Relaxed structures: HfSnO4

The crystal structure of HfSnO4 was changed from P-4m2 to Cmmm, P21/c or I41/a. The composition was held, and the atoms and the lattice relaxed within each structure's symmetry.

HfSnO4 (P21/c), relaxed in PBE (Quantum ESPRESSO):
{"group": "P2_1/c", "cell": {"a": 5.84, "b": 4.843, "c": 5.825, "beta": 112.28}, "sites": [["Hf", "2a", 0, 0, 0], ["O", "4e", 0.1521, 0.6925, 0.8471], ["O", "4e", 0.3457, 0.1974, 0.1512], ["Sn", "2d", 0.5, 0, 0.5]]}

HfSnO4 (I41/a), unstable to distortion according to a learned potential, relaxed in PBE (Quantum ESPRESSO):
{"group": "I4_1/a", "origin": 2, "cell": {"a": 5.113, "c": 10.674}, "sites": [["Hf", "4b", 0, 0.25, 0.625], ["O", "16f", 0.2092, 0.478, 0.7834], ["Sn", "4a", 0, 0.25, 0.125]]}
